Relaxed structures: MgY3N

The outermost plane of Y on both faces of a (10-10) film of MgY3N was replaced by Sc, La or Lu. The film has 40 atoms in its cell. They relaxed, at the in-plane lattice that an earlier step gave it.

A (10-10) film of MgY3N, about 8 Å thick ({211} on the underlying cubic axes), relaxed in PBEsol:
40
Lattice="16.704 0 0 0 6.8136 0 0 0 20.6651" pbc="T T F"
Y 1.98 2.115 6.505
Y 10.332 4.699 6.505
Mg 15.433 3.318 7.156
Mg 7.081 3.496 7.156
Y 7.091 0.105 7.536
Y 15.443 6.708 7.536
N 2.915 3.444 7.763
N 11.267 3.37 7.763
Y 12.409 1.445 7.874
Y 4.057 5.369 7.874
Y 4.489 1.978 8.645
Y 12.841 4.836 8.645
N 14.003 0.088 9.244
Mg 1.499 0.259 9.175
Mg 9.851 6.555 9.175
N 5.651 6.726 9.244
Y 9.77 3.05 9.473
Y 1.418 3.764 9.473
Y 15.134 2.13 9.978
Y 6.782 4.683 9.978
Y 7.138 1.276 10.688
Y 15.49 5.537 10.688
Y 12.502 0.357 11.192
Y 4.15 6.456 11.192
N 8.269 3.319 11.421
N 16.621 3.495 11.421
Mg 4.069 3.148 11.49
Mg 12.421 3.665 11.49
Y 1.079 1.429 12.021
Y 9.431 5.384 12.021
Y 9.863 1.962 12.791
Y 1.511 4.852 12.791
N 11.005 0.037 12.902
N 2.653 6.776 12.902
Y 15.181 3.301 13.129
Y 6.829 3.512 13.129
Mg 6.839 0.089 13.509
Mg 15.191 6.725 13.509
Y 3.588 1.292 14.16
Y 11.94 5.522 14.16

A (10-10) film of MgY3N, about 8 Å thick ({211} on the underlying cubic axes), relaxed in r2SCAN:
40
Lattice="16.704 0 0 0 6.8136 0 0 0 20.6651" pbc="T T F"
Y 1.975 2.136 6.438
Y 10.327 4.677 6.438
Mg 15.409 3.268 7.055
Mg 7.057 3.546 7.055
Y 7.107 0.164 7.503
Y 15.459 6.649 7.503
N 11.25 3.347 7.72
N 2.898 3.466 7.72
Y 12.397 1.419 7.808
Y 4.045 5.395 7.808
Y 4.472 2 8.632
Y 12.824 4.814 8.632
Mg 1.495 0.273 9.147
Mg 9.847 6.54 9.147
N 14.015 0.071 9.229
N 5.663 6.743 9.229
Y 9.771 3.029 9.445
Y 1.419 3.785 9.445
Y 15.148 2.117 9.94
Y 6.796 4.696 9.94
Y 7.124 1.29 10.726
Y 15.476 5.524 10.726
Y 12.501 0.378 11.22
Y 4.149 6.436 11.22
N 8.257 3.336 11.437
N 16.609 3.478 11.437
Mg 4.073 3.134 11.518
Mg 12.425 3.68 11.518
Y 1.096 1.407 12.033
Y 9.448 5.406 12.033
N 11.022 0.06 12.945
Y 9.875 1.988 12.857
Y 1.523 4.825 12.857
N 2.67 6.754 12.945
Y 15.165 3.243 13.162
Y 6.813 3.571 13.162
Mg 6.863 0.139 13.61
Mg 15.215 6.674 13.61
Y 3.593 1.27 14.227
Y 11.945 5.543 14.227

A (10-10) film of MgY3N, about 8 Å thick ({211} on the underlying cubic axes), with Sc for the outermost Y, relaxed in PBEsol:
40
Lattice="16.704 0 0 0 6.8136 0 0 0 20.6535" pbc="T T F"
Sc 1.941 2.145 6.707
Sc 10.293 4.668 6.707
Mg 15.484 3.356 7.177
Mg 7.132 3.457 7.177
Y 7.11 0.059 7.53
Y 15.462 6.755 7.53
N 2.898 3.418 7.747
N 11.25 3.396 7.747
Y 12.413 1.465 7.859
Y 4.061 5.349 7.859
Y 4.496 1.954 8.603
Y 12.848 4.86 8.603
N 13.997 0.114 9.223
Mg 1.507 0.273 9.197
Mg 9.859 6.541 9.197
N 5.645 6.7 9.223
Y 9.776 3.034 9.496
Y 1.424 3.779 9.496
Y 15.126 2.16 9.982
Y 6.774 4.654 9.982
Y 7.146 1.247 10.671
Y 15.498 5.567 10.671
Y 12.496 0.373 11.158
Y 4.144 6.441 11.158
N 8.275 3.293 11.43
N 16.627 3.521 11.43
Mg 4.061 3.134 11.457
Mg 12.413 3.679 11.457
Y 1.072 1.453 12.051
Y 9.424 5.361 12.051
Y 9.859 1.942 12.794
Y 1.507 4.871 12.794
N 11.022 0.011 12.906
N 2.67 6.802 12.906
Y 15.162 3.348 13.123
Y 6.81 3.466 13.123
Mg 6.788 0.051 13.477
Mg 15.14 6.763 13.477
Sc 3.627 1.262 13.946
Sc 11.979 5.552 13.946

A (10-10) film of MgY3N, about 8 Å thick ({211} on the underlying cubic axes), with Sc for the outermost Y, relaxed in r2SCAN:
40
Lattice="16.704 0 0 0 6.8136 0 0 0 20.6535" pbc="T T F"
Sc 1.929 2.158 6.65
Sc 10.281 4.655 6.65
Mg 15.453 3.298 7.073
Mg 7.101 3.515 7.073
Y 7.126 0.122 7.499
Y 15.478 6.691 7.499
N 2.874 3.441 7.705
N 11.226 3.372 7.705
Y 12.396 1.438 7.789
Y 4.044 5.376 7.789
Y 4.48 1.979 8.59
Y 12.832 4.835 8.59
N 14.01 0.094 9.209
Mg 1.503 0.286 9.172
Mg 9.855 6.528 9.172
N 5.658 6.72 9.209
Y 9.774 3.012 9.47
Y 1.422 3.801 9.47
Y 15.14 2.144 9.941
Y 6.788 4.67 9.941
Y 7.132 1.263 10.713
Y 15.484 5.551 10.713
Y 12.498 0.394 11.183
Y 4.146 6.419 11.183
N 8.262 3.313 11.445
N 16.614 3.5 11.445
Mg 4.065 3.121 11.482
Mg 12.417 3.693 11.482
Y 1.088 1.428 12.063
Y 9.44 5.386 12.063
N 11.046 0.035 12.948
Y 9.876 1.969 12.864
Y 1.524 4.845 12.864
N 2.694 6.779 12.948
Y 15.146 3.285 13.155
Y 6.794 3.529 13.155
Mg 6.819 0.108 13.58
Mg 15.171 6.705 13.58
Sc 3.639 1.249 14.003
Sc 11.991 5.565 14.003

A (10-10) film of MgY3N, about 8 Å thick ({211} on the underlying cubic axes), with La for the outermost Y, relaxed in PBEsol:
40
Lattice="16.704 0 0 0 6.8136 0 0 0 20.6535" pbc="T T F"
La 2.085 2.185 6.279
La 10.437 4.629 6.279
Mg 15.39 3.313 7.144
Mg 7.038 3.5 7.144
Y 7.07 0.138 7.531
Y 15.422 6.675 7.531
N 2.919 3.447 7.728
N 11.271 3.367 7.728
Y 12.434 1.431 7.9
Y 4.082 5.382 7.9
Y 4.478 1.981 8.69
Y 12.83 4.833 8.69
Mg 1.499 0.274 9.123
Mg 9.851 6.54 9.123
N 13.998 0.083 9.252
N 5.646 6.73 9.252
Y 9.76 3.043 9.44
Y 1.408 3.771 9.44
Y 15.142 2.125 9.965
Y 6.79 4.688 9.965
Y 7.13 1.281 10.689
Y 15.482 5.532 10.689
Y 12.512 0.364 11.213
Y 4.16 6.449 11.213
N 8.274 3.324 11.401
N 16.626 3.49 11.401
Mg 4.069 3.133 11.53
Mg 12.421 3.681 11.53
Y 1.09 1.426 11.964
Y 9.442 5.388 11.964
Y 9.838 1.975 12.753
Y 1.486 4.838 12.753
N 11.001 0.04 12.926
N 2.649 6.773 12.926
Y 15.202 3.268 13.123
Y 6.85 3.545 13.123
Mg 6.882 0.093 13.509
Mg 15.234 6.72 13.509
La 3.483 1.222 14.375
La 11.835 5.592 14.375

A (10-10) film of MgY3N, about 8 Å thick ({211} on the underlying cubic axes), with La for the outermost Y, relaxed in r2SCAN:
40
Lattice="16.704 0 0 0 6.8136 0 0 0 20.6535" pbc="T T F"
La 2.095 2.218 6.198
La 10.447 4.595 6.198
Mg 15.366 3.277 7.057
Mg 7.014 3.537 7.057
Y 7.087 0.191 7.497
Y 15.439 6.622 7.497
N 11.257 3.347 7.684
N 2.905 3.467 7.684
Y 12.432 1.409 7.848
Y 4.08 5.405 7.848
Y 4.457 1.997 8.683
Y 12.809 4.816 8.683
Mg 1.495 0.287 9.097
Mg 9.847 6.526 9.097
N 14.009 0.071 9.236
N 5.657 6.743 9.236
Y 9.757 3.022 9.405
Y 1.405 3.792 9.405
Y 15.159 2.114 9.93
Y 6.807 4.7 9.93
Y 7.113 1.293 10.723
Y 15.465 5.521 10.723
Y 12.515 0.385 11.249
Y 4.163 6.429 11.249
N 8.263 3.336 11.417
N 16.615 3.478 11.417
Mg 4.073 3.119 11.557
Mg 12.425 3.694 11.557
Y 1.111 1.41 11.971
Y 9.463 5.404 11.971
Y 9.84 1.998 12.805
Y 1.488 4.816 12.805
N 11.015 0.06 12.969
N 2.663 6.754 12.969
Y 15.185 3.216 13.157
Y 6.833 3.598 13.157
Mg 6.906 0.13 13.597
Mg 15.258 6.683 13.597
La 3.473 1.188 14.456
La 11.825 5.625 14.456

A (10-10) film of MgY3N, about 8 Å thick ({211} on the underlying cubic axes), with Lu for the outermost Y, relaxed in PBEsol:
40
Lattice="16.704 0 0 0 6.8136 0 0 0 20.6535" pbc="T T F"
Lu 1.943 2.087 6.576
Lu 10.295 4.727 6.576
Mg 15.448 3.343 7.169
Mg 7.096 3.471 7.169
Y 7.101 0.069 7.528
Y 15.453 6.745 7.528
N 2.906 3.429 7.76
N 11.258 3.385 7.76
Y 12.4 1.464 7.865
Y 4.048 5.35 7.865
Y 4.493 1.964 8.611
Y 12.845 4.849 8.611
N 14.004 0.099 9.228
Mg 1.499 0.248 9.197
Mg 9.851 6.566 9.197
N 5.652 6.715 9.228
Y 9.773 3.06 9.482
Y 1.421 3.754 9.482
Y 15.123 2.143 9.986
Y 6.771 4.67 9.986
Y 7.149 1.264 10.667
Y 15.501 5.55 10.667
Y 12.499 0.347 11.172
Y 4.147 6.466 11.172
N 8.268 3.308 11.425
N 16.62 3.505 11.425
Mg 4.069 3.159 11.456
Mg 12.421 3.655 11.456
Y 1.075 1.443 12.042
Y 9.427 5.371 12.042
Y 9.872 1.943 12.789
Y 1.52 4.87 12.789
N 11.014 0.022 12.893
N 2.662 6.792 12.893
Y 15.171 3.338 13.125
Y 6.819 3.475 13.125
Mg 6.824 0.064 13.484
Mg 15.176 6.75 13.484
Lu 3.625 1.32 14.077
Lu 11.977 5.493 14.077

A (10-10) film of MgY3N, about 8 Å thick ({211} on the underlying cubic axes), with Lu for the outermost Y, relaxed in r2SCAN:
40
Lattice="16.704 0 0 0 6.8136 0 0 0 20.6535" pbc="T T F"
Lu 1.931 2.106 6.521
Lu 10.283 4.708 6.521
Mg 15.421 3.286 7.065
Mg 7.069 3.528 7.065
Y 7.115 0.131 7.495
Y 15.467 6.683 7.495
N 11.236 3.362 7.717
N 2.884 3.452 7.717
Y 12.382 1.435 7.794
Y 4.03 5.379 7.794
Y 4.478 1.989 8.596
Y 12.83 4.824 8.596
N 14.017 0.078 9.214
Mg 1.494 0.264 9.17
Mg 9.846 6.55 9.17
N 5.665 6.735 9.214
Y 9.775 3.038 9.458
Y 1.423 3.775 9.458
Y 15.137 2.127 9.947
Y 6.785 4.686 9.947
Y 7.135 1.279 10.707
Y 15.487 5.534 10.707
Y 12.497 0.369 11.196
Y 4.145 6.445 11.196
N 8.255 3.328 11.439
N 16.607 3.485 11.439
Mg 4.074 3.143 11.483
Mg 12.426 3.67 11.483
Y 1.09 1.418 12.058
Y 9.442 5.396 12.058
N 11.036 0.045 12.937
Y 9.89 1.972 12.859
Y 1.538 4.841 12.859
N 2.684 6.769 12.937
Y 15.157 3.276 13.158
Y 6.805 3.537 13.158
Mg 6.851 0.121 13.589
Mg 15.203 6.692 13.589
Lu 3.637 1.301 14.133
Lu 11.989 5.512 14.133
